Relaxed structures: Sc3Cu4Ge4

The amount of Li in Sc3Cu4Ge4 was varied, by putting it in place of one Cu atom in cells of 22 and 11 atoms. In each cell the atoms and the lattice relaxed.

Sc3Cu4Ge4 (Immm), relaxed in r2SCAN:
{"group": "Immm", "cell": {"a": 4.005, "b": 6.508, "c": 13.281}, "sites": [["Cu", "8l", 0, 0.3063, 0.3278], ["Ge", "4h", 0, 0.1935, 0.5], ["Ge", "4i", 0, 0, 0.2169], ["Sc", "2a", 0, 0, 0], ["Sc", "4j", 0, 0.5, 0.1272]]}

Sc3Cu4Ge4 (Immm), relaxed in PBEsol:
{"group": "Immm", "cell": {"a": 3.977, "b": 6.463, "c": 13.191}, "sites": [["Cu", "8l", 0, 0.3062, 0.3279], ["Ge", "4h", 0, 0.1944, 0.5], ["Ge", "4i", 0, 0, 0.2171], ["Sc", "2a", 0, 0, 0], ["Sc", "4j", 0, 0.5, 0.1266]]}

Sc3Cu4Ge4 (Immm), relaxed in r2SCAN+SOC:
{"group": "Immm", "cell": {"a": 4.004, "b": 6.509, "c": 13.281}, "sites": [["Cu", "8l", 0, 0.3063, 0.3279], ["Ge", "4h", 0, 0.1934, 0.5], ["Ge", "4i", 0, 0, 0.2169], ["Sc", "2a", 0, 0, 0], ["Sc", "4j", 0, 0.5, 0.1272]]}

Sc3Cu4Ge4 (Immm), relaxed in HISS:
{"group": "Immm", "cell": {"a": 4.005, "b": 6.516, "c": 13.304}, "sites": [["Cu", "8l", 0, 0.3059, 0.3281], ["Ge", "4h", 0, 0.1913, 0.5], ["Ge", "4i", 0, 0, 0.2166], ["Sc", "2a", 0, 0, 0], ["Sc", "4j", 0, 0.5, 0.1279]]}

Sc3Cu4Ge4 (Immm), relaxed in HSE06:
{"group": "Immm", "cell": {"a": 4.016, "b": 6.535, "c": 13.351}, "sites": [["Cu", "8l", 0, 0.3058, 0.328], ["Ge", "4h", 0, 0.1924, 0.5], ["Ge", "4i", 0, 0, 0.2167], ["Sc", "2a", 0, 0, 0], ["Sc", "4j", 0, 0.5, 0.1275]]}

Li substituting for Cu in Sc3Cu4Ge4 (Immm), 12.5% Li, relaxed in r2SCAN:
22
Lattice="-4.0061 -6.5227 0.014 -4.006 6.5226 -0.0131 2.0037 -3.2475 -6.6492" pbc="T T T"
Sc -1.99 -3.252 -6.64
Sc 1.992 -3.259 -6.641
Ge -4.003 -1.268 -6.628
Ge -0.001 -1.246 -6.623
Sc -2.006 -6.478 -4.958
Sc -1.998 0.045 -4.958
Cu -4.009 -4.505 -4.393
Cu -4.001 2.028 -4.427
Cu -4.019 -1.97 -4.308
Cu 0.015 -1.971 -4.308
Ge -2.003 -3.274 -3.764
Ge -2.002 3.238 -3.776
Ge -4.01 -6.481 -2.87
Ge -4.002 0.057 -2.898
Cu -2.005 -5.271 -2.264
Cu -2.011 -1.268 -2.315
Li -6.004 -1.237 -2.315
Cu -2.001 1.259 -2.268
Sc -3.999 -3.311 -1.687
Sc -4.013 3.217 -1.701
Ge -6.006 -2.007 -0.011
Ge -2.006 -2.017 -0.027

Li substituting for Cu in Sc3Cu4Ge4 (Immm), 12.5% Li, relaxed in PBEsol:
22
Lattice="-3.9791 -6.4729 0.0078 -3.9791 6.4729 -0.0071 1.9901 -3.2289 -6.6054" pbc="T T T"
Sc -1.975 -3.233 -6.594
Sc 1.976 -3.236 -6.596
Ge -3.976 -1.27 -6.575
Ge -0.002 -1.246 -6.571
Sc -1.992 -6.428 -4.938
Sc -1.986 0.044 -4.932
Cu -3.983 -4.472 -4.378
Cu -3.974 2.009 -4.401
Cu -3.991 -1.958 -4.273
Cu 0.013 -1.959 -4.274
Ge -1.99 -3.263 -3.736
Ge -1.989 3.203 -3.741
Ge -3.982 -6.428 -2.86
Ge -3.976 0.057 -2.879
Cu -1.995 -1.263 -2.311
Li -5.965 -1.234 -2.312
Cu -1.99 -5.241 -2.239
Cu -1.988 1.244 -2.239
Sc -3.972 -3.289 -1.669
Sc -3.986 3.189 -1.678
Ge -5.967 -1.98 -0.027
Ge -1.992 -1.996 -0.036

Li substituting for Cu in Sc3Cu4Ge4 (Immm), 12.5% Li, relaxed in r2SCAN+SOC:
22
Lattice="-4.0057 -6.5226 0.0144 -4.0056 6.5225 -0.0137 2.0034 -3.2469 -6.6484" pbc="T T T"
Sc -1.99 -3.252 -6.639
Sc 1.992 -3.257 -6.639
Ge -4.002 -1.267 -6.629
Ge -0.001 -1.246 -6.624
Sc -2.006 -6.478 -4.958
Sc -1.998 0.044 -4.958
Cu -4.008 -4.505 -4.392
Cu -4.001 2.028 -4.425
Cu -4.019 -1.97 -4.31
Cu 0.015 -1.971 -4.309
Ge -2.003 -3.272 -3.763
Ge -2.002 3.238 -3.776
Ge -4.01 -6.481 -2.87
Ge -4.002 0.056 -2.898
Cu -2.004 -5.27 -2.265
Cu -2.01 -1.267 -2.313
Li -6.004 -1.236 -2.313
Cu -2.002 1.259 -2.269
Sc -3.999 -3.31 -1.687
Sc -4.012 3.218 -1.701
Ge -6.006 -2.008 -0.011
Ge -2.006 -2.017 -0.026

Li substituting for Cu in Sc3Cu4Ge4 (Immm), 12.5% Li, relaxed in HISS:
22
Lattice="-4.0048 -6.5293 0.0128 -4.0045 6.5291 -0.012 2.0029 -3.252 -6.6558" pbc="T T T"
Sc -1.99 -3.256 -6.646
Sc 1.991 -3.262 -6.648
Ge -4.002 -1.255 -6.647
Ge -0.002 -1.236 -6.646
Sc -2.007 -6.498 -4.955
Sc -1.996 0.034 -4.956
Cu -4.011 -4.519 -4.384
Cu -3.997 2.018 -4.409
Cu -4.014 -1.974 -4.333
Cu 0.011 -1.976 -4.335
Ge -2.003 -3.271 -3.769
Ge -2.001 3.261 -3.78
Ge -4.009 -6.504 -2.87
Ge -4 0.037 -2.893
Cu -2.003 -5.279 -2.276
Cu -2.008 -1.269 -2.299
Li -6.003 -1.233 -2.301
Cu -2.001 1.269 -2.29
Sc -3.998 -3.3 -1.698
Sc -4.011 3.235 -1.71
Ge -6.003 -2.018 -0.006
Ge -2.004 -2.03 -0.012

Li substituting for Cu in Sc3Cu4Ge4 (Immm), 12.5% Li, relaxed in HSE06:
22
Lattice="-4.017 -6.5447 0.0119 -4.0171 6.5448 -0.011 2.0093 -3.2608 -6.6798" pbc="T T T"
Sc -1.996 -3.265 -6.671
Sc 1.998 -3.271 -6.672
Ge -4.014 -1.267 -6.667
Ge -0.002 -1.246 -6.665
Sc -2.012 -6.511 -4.979
Sc -2.003 0.035 -4.978
Cu -4.022 -4.53 -4.405
Cu -4.01 2.023 -4.429
Cu -4.028 -1.977 -4.343
Cu 0.013 -1.979 -4.345
Ge -2.009 -3.282 -3.782
Ge -2.007 3.263 -3.791
Ge -4.021 -6.516 -2.882
Ge -4.014 0.041 -2.905
Cu -2.009 -5.291 -2.281
Cu -2.015 -1.274 -2.312
Li -6.022 -1.238 -2.314
Cu -2.007 1.271 -2.291
Sc -4.011 -3.31 -1.699
Sc -4.023 3.24 -1.711
Ge -6.022 -2.015 -0.011
Ge -2.011 -2.029 -0.016

Li substituting for Cu in Sc3Cu4Ge4 (Immm), 25% Li, relaxed in r2SCAN:
11
Lattice="-4.0152 0 0 0 -6.5254 0.0363 2.0076 3.2258 6.6571" pbc="T T T"
Sc 0 -0.015 0.021
Ge -2.008 -4.545 0.059
Sc 0 -3.221 1.713
Cu -2.008 -1.255 2.238
Cu -2.008 -5.248 2.4
Ge 0 -0.046 2.887
Ge -2.008 -3.216 3.793
Li 0 2 4.339
Cu 0 -2.038 4.401
Sc -2.008 -0.113 4.973
Ge 0 1.2 6.643

Li substituting for Cu in Sc3Cu4Ge4 (Immm), 25% Li, relaxed in PBEsol:
11
Lattice="-3.9883 0 0 0 -6.4725 0.0265 1.9941 3.2094 6.6127" pbc="T T T"
Sc 0 -0.011 0.022
Ge -1.994 -4.509 0.062
Sc 0 -3.187 1.688
Cu -1.994 -1.239 2.208
Cu -1.994 -5.201 2.381
Ge 0 -0.053 2.872
Ge -1.994 -3.181 3.758
Li 0 1.983 4.295
Cu 0 -2.024 4.386
Sc -1.994 -0.106 4.944
Ge 0 1.212 6.58

Li substituting for Cu in Sc3Cu4Ge4 (Immm), 25% Li, relaxed in r2SCAN+SOC:
11
Lattice="-4.0146 0 0 0 -6.5263 0.0372 2.0073 3.2253 6.6554" pbc="T T T"
Sc 0 -0.015 0.021
Ge -2.007 -4.545 0.059
Sc 0 -3.221 1.713
Cu -2.007 -1.255 2.238
Cu -2.007 -5.249 2.4
Ge 0 -0.047 2.887
Ge -2.007 -3.217 3.792
Li 0 1.999 4.338
Cu 0 -2.039 4.401
Sc -2.007 -0.114 4.972
Ge 0 1.198 6.642

Li substituting for Cu in Sc3Cu4Ge4 (Immm), 25% Li, relaxed in HISS:
11
Lattice="-4.0164 0 0 0 -6.5232 0.0288 2.0082 3.2324 6.6614" pbc="T T T"
Ge -2.008 -4.527 0.041
Sc 0 -0.014 0.019
Sc 0 -3.228 1.719
Cu -2.008 -1.261 2.253
Cu -2.008 -5.244 2.375
Ge 0 -0.03 2.889
Ge -2.008 -3.233 3.798
Cu 0 -2.035 4.391
Li 0 2.007 4.353
Sc -2.008 -0.09 4.963
Ge 0 1.2 6.65

Li substituting for Cu in Sc3Cu4Ge4 (Immm), 25% Li, relaxed in HSE06:
11
Lattice="-4.0279 0 0 0 -6.5403 0.0284 2.0139 3.2413 6.6823" pbc="T T T"
Ge -2.014 -4.546 0.045
Sc 0 -0.014 0.018
Sc 0 -3.234 1.719
Cu -2.014 -1.264 2.255
Cu -2.014 -5.256 2.388
Ge 0 -0.033 2.899
Ge -2.014 -3.237 3.808
Cu 0 -2.04 4.409
Li 0 2.01 4.363
Sc -2.014 -0.091 4.984
Ge 0 1.211 6.665
